Relaxed structures: La2SiO5

Biaxial strain was applied to La2SiO5 in the (001) plane. Positive strain is tensile. Indices refer to the conventional cell of the ordered crystal (C2/c). The atoms and the rest of the lattice relaxed, so that the only stress is the imposed one.

La2SiO5 (C2/c), relaxed in r2SCAN:
{"group": "C2/c", "cell": {"a": 11.44, "b": 11.853, "c": 11.659, "beta": 98.8}, "sites": [["La", "8f", 0.0252, 0.3616, 0.9295], ["La", "8f", 0.1412, 0.1429, 0.4302], ["La", "8f", 0.1914, 0.1673, 0.7574], ["O", "4e", 0, 0.2522, 0.75], ["O", "8f", 0.0215, 0.4485, 0.1369], ["O", "8f", 0.0592, 0.1876, 0.0388], ["O", "8f", 0.1154, 0.2922, 0.2896], ["O", "8f", 0.13, 0.0181, 0.6197], ["O", "8f", 0.166, 0.2801, 0.5767], ["O", "8f", 0.204, 0.056, 0.9339], ["O", "8f", 0.216, 0.3427, 0.8671], ["Si", "4e", 0, 0.3724, 0.25], ["Si", "8f", 0.1682, 0.0979, 0.0591]]}

La2SiO5 (C2/c), relaxed in PBEsol:
{"group": "C2/c", "cell": {"a": 11.424, "b": 11.781, "c": 11.609, "beta": 98.54}, "sites": [["La", "8f", 0.0245, 0.3614, 0.9299], ["La", "8f", 0.1421, 0.143, 0.4308], ["La", "8f", 0.1905, 0.1689, 0.7562], ["O", "4e", 0, 0.2548, 0.75], ["O", "8f", 0.0198, 0.4484, 0.1351], ["O", "8f", 0.0566, 0.187, 0.0388], ["O", "8f", 0.1165, 0.2904, 0.2884], ["O", "8f", 0.1334, 0.0205, 0.6187], ["O", "8f", 0.1661, 0.2805, 0.5769], ["O", "8f", 0.2007, 0.0555, 0.9292], ["O", "8f", 0.2155, 0.3405, 0.8715], ["Si", "4e", 0, 0.3714, 0.25], ["Si", "8f", 0.1678, 0.098, 0.0568]]}

La2SiO5 (C2/c), relaxed in r2SCAN+SOC:
{"group": "C2/c", "cell": {"a": 11.436, "b": 11.852, "c": 11.656, "beta": 98.8}, "sites": [["La", "8f", 0.0252, 0.3616, 0.4294], ["La", "8f", 0.1412, 0.1429, 0.9302], ["La", "8f", 0.1915, 0.1673, 0.2574], ["O", "4e", 0, 0.2521, 0.25], ["O", "8f", 0.0216, 0.4486, 0.637], ["O", "8f", 0.0593, 0.1876, 0.5389], ["O", "8f", 0.1155, 0.2923, 0.7897], ["O", "8f", 0.1297, 0.0182, 0.1197], ["O", "8f", 0.166, 0.2801, 0.0767], ["O", "8f", 0.2042, 0.0561, 0.4341], ["O", "8f", 0.216, 0.343, 0.3667], ["Si", "4e", 0, 0.3724, 0.75], ["Si", "8f", 0.1682, 0.0978, 0.5593]]}

La2SiO5 (C2/c), -3% biaxial strain in the (001) plane, relaxed in r2SCAN:
{"group": "C2/c", "cell": {"a": 11.094, "b": 11.499, "c": 11.864, "beta": 99.47}, "sites": [["La", "8f", 0.0277, 0.3632, 0.9247], ["La", "8f", 0.1388, 0.1401, 0.4333], ["La", "8f", 0.1965, 0.1613, 0.7599], ["O", "4e", 0, 0.2419, 0.75], ["O", "8f", 0.0334, 0.4491, 0.1426], ["O", "8f", 0.0675, 0.2001, 0.0479], ["O", "8f", 0.1114, 0.018, 0.6167], ["O", "8f", 0.1165, 0.2911, 0.2972], ["O", "8f", 0.1648, 0.2778, 0.5768], ["O", "8f", 0.2125, 0.3552, 0.8417], ["O", "8f", 0.2187, 0.0635, 0.9505], ["Si", "4e", 0, 0.373, 0.25], ["Si", "8f", 0.1701, 0.0992, 0.0698]]}

La2SiO5 (C2/c), -3% biaxial strain in the (001) plane, relaxed in PBEsol:
{"group": "C2/c", "cell": {"a": 11.081, "b": 11.427, "c": 11.821, "beta": 98.85}, "sites": [["La", "8f", 0.0271, 0.3635, 0.9256], ["La", "8f", 0.1401, 0.1402, 0.4336], ["La", "8f", 0.1939, 0.1629, 0.7579], ["O", "4e", 0, 0.2463, 0.75], ["O", "8f", 0.0295, 0.448, 0.1399], ["O", "8f", 0.0634, 0.1992, 0.046], ["O", "8f", 0.1141, 0.0201, 0.6157], ["O", "8f", 0.1177, 0.2876, 0.294], ["O", "8f", 0.1653, 0.2783, 0.5773], ["O", "8f", 0.2128, 0.3519, 0.8477], ["O", "8f", 0.2155, 0.0629, 0.9447], ["Si", "4e", 0, 0.3707, 0.25], ["Si", "8f", 0.169, 0.0996, 0.0664]]}

La2SiO5 (C2/c), -3% biaxial strain in the (001) plane, relaxed in r2SCAN+SOC:
{"group": "C2/c", "cell": {"a": 11.092, "b": 11.497, "c": 11.864, "beta": 99.48}, "sites": [["La", "8f", 0.0277, 0.3632, 0.9247], ["La", "8f", 0.1388, 0.1401, 0.4333], ["La", "8f", 0.1965, 0.1613, 0.7599], ["O", "4e", 0, 0.2419, 0.75], ["O", "8f", 0.0334, 0.4491, 0.1426], ["O", "8f", 0.0674, 0.2002, 0.0479], ["O", "8f", 0.1114, 0.018, 0.6167], ["O", "8f", 0.1165, 0.2911, 0.2973], ["O", "8f", 0.1648, 0.2779, 0.5768], ["O", "8f", 0.2125, 0.3552, 0.8417], ["O", "8f", 0.2186, 0.0635, 0.9504], ["Si", "4e", 0, 0.373, 0.25], ["Si", "8f", 0.1701, 0.0992, 0.0698]]}

La2SiO5 (C2/c), -1.5% biaxial strain in the (001) plane, relaxed in r2SCAN:
{"group": "C2/c", "cell": {"a": 11.264, "b": 11.676, "c": 11.763, "beta": 98.91}, "sites": [["La", "8f", 0.0262, 0.363, 0.9273], ["La", "8f", 0.14, 0.1416, 0.4317], ["La", "8f", 0.1931, 0.1645, 0.7583], ["O", "4e", 0, 0.2479, 0.75], ["O", "8f", 0.0261, 0.448, 0.1392], ["O", "8f", 0.0631, 0.1936, 0.0418], ["O", "8f", 0.1161, 0.2906, 0.2923], ["O", "8f", 0.1204, 0.018, 0.618], ["O", "8f", 0.1656, 0.2791, 0.5768], ["O", "8f", 0.212, 0.0593, 0.9417], ["O", "8f", 0.2144, 0.3485, 0.8549], ["Si", "4e", 0, 0.3717, 0.25], ["Si", "8f", 0.1692, 0.0986, 0.0638]]}

La2SiO5 (C2/c), -1.5% biaxial strain in the (001) plane, relaxed in PBEsol:
{"group": "C2/c", "cell": {"a": 11.252, "b": 11.604, "c": 11.724, "beta": 98.46}, "sites": [["La", "8f", 0.0252, 0.3629, 0.9279], ["La", "8f", 0.1411, 0.1417, 0.4321], ["La", "8f", 0.1914, 0.1662, 0.7566], ["O", "4e", 0, 0.2517, 0.75], ["O", "8f", 0.0231, 0.4472, 0.137], ["O", "8f", 0.0594, 0.1927, 0.0406], ["O", "8f", 0.1172, 0.2878, 0.2899], ["O", "8f", 0.1242, 0.0201, 0.6171], ["O", "8f", 0.166, 0.2796, 0.5773], ["O", "8f", 0.2081, 0.0586, 0.9358], ["O", "8f", 0.2142, 0.3449, 0.8614], ["Si", "4e", 0, 0.3699, 0.25], ["Si", "8f", 0.1684, 0.099, 0.0604]]}

La2SiO5 (C2/c), -1.5% biaxial strain in the (001) plane, relaxed in r2SCAN+SOC:
{"group": "C2/c", "cell": {"a": 11.262, "b": 11.674, "c": 11.76, "beta": 98.92}, "sites": [["La", "8f", 0.0261, 0.363, 0.4272], ["La", "8f", 0.14, 0.1416, 0.9317], ["La", "8f", 0.1931, 0.1645, 0.2583], ["O", "4e", 0, 0.2478, 0.25], ["O", "8f", 0.0261, 0.448, 0.6392], ["O", "8f", 0.0632, 0.1937, 0.5419], ["O", "8f", 0.1161, 0.2906, 0.7924], ["O", "8f", 0.1202, 0.0181, 0.118], ["O", "8f", 0.1656, 0.2791, 0.0769], ["O", "8f", 0.2121, 0.0594, 0.4418], ["O", "8f", 0.2143, 0.3488, 0.3546], ["Si", "4e", 0, 0.3717, 0.75], ["Si", "8f", 0.1692, 0.0985, 0.5639]]}

La2SiO5 (C2/c), +1.5% biaxial strain in the (001) plane, relaxed in r2SCAN:
{"group": "C2/c", "cell": {"a": 11.607, "b": 12.032, "c": 11.531, "beta": 98.99}, "sites": [["La", "8f", 0.0249, 0.36, 0.9313], ["La", "8f", 0.142, 0.144, 0.4288], ["La", "8f", 0.191, 0.1695, 0.7574], ["O", "4e", 0, 0.2544, 0.75], ["O", "8f", 0.019, 0.4501, 0.1352], ["O", "8f", 0.0573, 0.1825, 0.0385], ["O", "8f", 0.1147, 0.2951, 0.2885], ["O", "8f", 0.1373, 0.0188, 0.6214], ["O", "8f", 0.1659, 0.2805, 0.5763], ["O", "8f", 0.1976, 0.0535, 0.9288], ["O", "8f", 0.2172, 0.3406, 0.8743], ["Si", "4e", 0, 0.3742, 0.25], ["Si", "8f", 0.1676, 0.0965, 0.057]]}

La2SiO5 (C2/c), +1.5% biaxial strain in the (001) plane, relaxed in PBEsol:
{"group": "C2/c", "cell": {"a": 11.595, "b": 11.958, "c": 11.474, "beta": 98.83}, "sites": [["La", "8f", 0.0244, 0.3597, 0.4317], ["La", "8f", 0.1427, 0.1441, 0.9294], ["La", "8f", 0.1904, 0.1711, 0.2565], ["O", "4e", 0, 0.2563, 0.25], ["O", "8f", 0.0177, 0.4503, 0.6335], ["O", "8f", 0.0552, 0.1822, 0.5391], ["O", "8f", 0.1158, 0.2937, 0.7877], ["O", "8f", 0.1403, 0.0214, 0.1203], ["O", "8f", 0.1659, 0.2809, 0.0765], ["O", "8f", 0.1942, 0.0529, 0.4245], ["O", "8f", 0.2164, 0.3391, 0.3779], ["Si", "4e", 0, 0.3735, 0.75], ["Si", "8f", 0.1672, 0.0963, 0.5551]]}

La2SiO5 (C2/c), +1.5% biaxial strain in the (001) plane, relaxed in r2SCAN+SOC:
{"group": "C2/c", "cell": {"a": 11.605, "b": 12.03, "c": 11.531, "beta": 99.0}, "sites": [["La", "8f", 0.0249, 0.36, 0.4313], ["La", "8f", 0.142, 0.144, 0.9288], ["La", "8f", 0.191, 0.1695, 0.2574], ["O", "4e", 0, 0.2544, 0.25], ["O", "8f", 0.019, 0.4501, 0.6352], ["O", "8f", 0.0573, 0.1825, 0.5386], ["O", "8f", 0.1147, 0.2951, 0.7885], ["O", "8f", 0.1373, 0.0188, 0.1214], ["O", "8f", 0.1659, 0.2805, 0.0764], ["O", "8f", 0.1975, 0.0535, 0.4288], ["O", "8f", 0.2172, 0.3406, 0.3744], ["Si", "4e", 0, 0.3742, 0.75], ["Si", "8f", 0.1676, 0.0965, 0.557]]}

La2SiO5 (C2/c), +3% biaxial strain in the (001) plane, relaxed in r2SCAN:
{"group": "C2/c", "cell": {"a": 11.778, "b": 12.21, "c": 11.398, "beta": 99.33}, "sites": [["La", "8f", 0.0246, 0.3584, 0.9328], ["La", "8f", 0.1423, 0.145, 0.4274], ["La", "8f", 0.1913, 0.1714, 0.7582], ["O", "4e", 0, 0.256, 0.75], ["O", "8f", 0.0169, 0.4518, 0.1337], ["O", "8f", 0.0564, 0.1779, 0.0398], ["O", "8f", 0.1139, 0.2981, 0.2877], ["O", "8f", 0.1435, 0.0202, 0.6228], ["O", "8f", 0.1656, 0.2803, 0.5761], ["O", "8f", 0.1912, 0.0512, 0.9243], ["O", "8f", 0.2181, 0.3403, 0.8799], ["Si", "4e", 0, 0.3762, 0.25], ["Si", "8f", 0.1671, 0.0945, 0.0557]]}

La2SiO5 (C2/c), +3% biaxial strain in the (001) plane, relaxed in PBEsol:
{"group": "C2/c", "cell": {"a": 11.766, "b": 12.134, "c": 11.338, "beta": 99.23}, "sites": [["La", "8f", 0.0242, 0.3581, 0.9331], ["La", "8f", 0.1428, 0.1452, 0.4282], ["La", "8f", 0.191, 0.173, 0.7575], ["O", "4e", 0, 0.2574, 0.75], ["O", "8f", 0.0159, 0.4521, 0.132], ["O", "8f", 0.0548, 0.1777, 0.0404], ["O", "8f", 0.115, 0.2969, 0.2871], ["O", "8f", 0.1459, 0.0231, 0.6211], ["O", "8f", 0.1656, 0.2807, 0.5763], ["O", "8f", 0.1882, 0.0506, 0.9203], ["O", "8f", 0.2172, 0.3396, 0.8827], ["Si", "4e", 0, 0.3757, 0.25], ["Si", "8f", 0.1668, 0.0941, 0.054]]}

La2SiO5 (C2/c), +3% biaxial strain in the (001) plane, relaxed in r2SCAN+SOC:
{"group": "C2/c", "cell": {"a": 11.777, "b": 12.208, "c": 11.398, "beta": 99.33}, "sites": [["La", "8f", 0.0246, 0.3584, 0.4328], ["La", "8f", 0.1423, 0.145, 0.9274], ["La", "8f", 0.1913, 0.1714, 0.2582], ["O", "4e", 0, 0.256, 0.25], ["O", "8f", 0.0169, 0.4518, 0.6337], ["O", "8f", 0.0563, 0.1779, 0.5398], ["O", "8f", 0.1139, 0.2981, 0.7877], ["O", "8f", 0.1435, 0.0202, 0.1228], ["O", "8f", 0.1656, 0.2803, 0.0761], ["O", "8f", 0.1912, 0.0512, 0.4243], ["O", "8f", 0.2181, 0.3403, 0.3799], ["Si", "4e", 0, 0.3762, 0.75], ["Si", "8f", 0.1671, 0.0945, 0.5557]]}

La2SiO5 (C2/c), +3% biaxial strain in the (001) plane, other dimensions held, relaxed in r2SCAN:
{"group": "C2/c", "cell": {"a": 11.778, "b": 12.21, "c": 11.664, "beta": 99.05}, "sites": [["La", "8f", 0.0245, 0.3585, 0.4313], ["La", "8f", 0.1421, 0.1452, 0.9302], ["La", "8f", 0.1921, 0.1713, 0.257], ["O", "4e", 0, 0.2577, 0.25], ["O", "8f", 0.0169, 0.4508, 0.6353], ["O", "8f", 0.0559, 0.1778, 0.5388], ["O", "8f", 0.1139, 0.2968, 0.7877], ["O", "8f", 0.1468, 0.0206, 0.1191], ["O", "8f", 0.1656, 0.2795, 0.077], ["O", "8f", 0.1902, 0.0532, 0.4235], ["O", "8f", 0.2184, 0.3382, 0.3833], ["Si", "4e", 0, 0.3754, 0.75], ["Si", "8f", 0.1677, 0.0954, 0.5533]]}

La2SiO5 (C2/c), +3% biaxial strain in the (001) plane, other dimensions held, relaxed in PBEsol:
{"group": "C2/c", "cell": {"a": 11.766, "b": 12.134, "c": 11.616, "beta": 98.79}, "sites": [["La", "8f", 0.024, 0.3583, 0.4314], ["La", "8f", 0.1426, 0.1453, 0.931], ["La", "8f", 0.1917, 0.1726, 0.2561], ["O", "4e", 0, 0.2593, 0.25], ["O", "8f", 0.0158, 0.451, 0.6337], ["O", "8f", 0.0545, 0.1777, 0.5391], ["O", "8f", 0.1149, 0.2956, 0.7872], ["O", "8f", 0.1489, 0.0232, 0.1177], ["O", "8f", 0.1656, 0.2796, 0.0772], ["O", "8f", 0.1878, 0.0526, 0.4199], ["O", "8f", 0.2175, 0.3375, 0.3856], ["Si", "4e", 0, 0.3748, 0.75], ["Si", "8f", 0.1676, 0.0951, 0.5518]]}

La2SiO5 (C2/c), +3% biaxial strain in the (001) plane, other dimensions held, relaxed in r2SCAN+SOC:
{"group": "C2/c", "cell": {"a": 11.777, "b": 12.208, "c": 11.662, "beta": 99.05}, "sites": [["La", "8f", 0.0245, 0.3585, 0.9313], ["La", "8f", 0.1421, 0.1452, 0.4302], ["La", "8f", 0.1921, 0.1713, 0.757], ["O", "4e", 0, 0.2577, 0.75], ["O", "8f", 0.0168, 0.4508, 0.1353], ["O", "8f", 0.0559, 0.1778, 0.0389], ["O", "8f", 0.1139, 0.2968, 0.2877], ["O", "8f", 0.1468, 0.0206, 0.6192], ["O", "8f", 0.1656, 0.2795, 0.577], ["O", "8f", 0.1901, 0.0532, 0.9234], ["O", "8f", 0.2184, 0.3382, 0.8833], ["Si", "4e", 0, 0.3754, 0.25], ["Si", "8f", 0.1677, 0.0954, 0.0533]]}
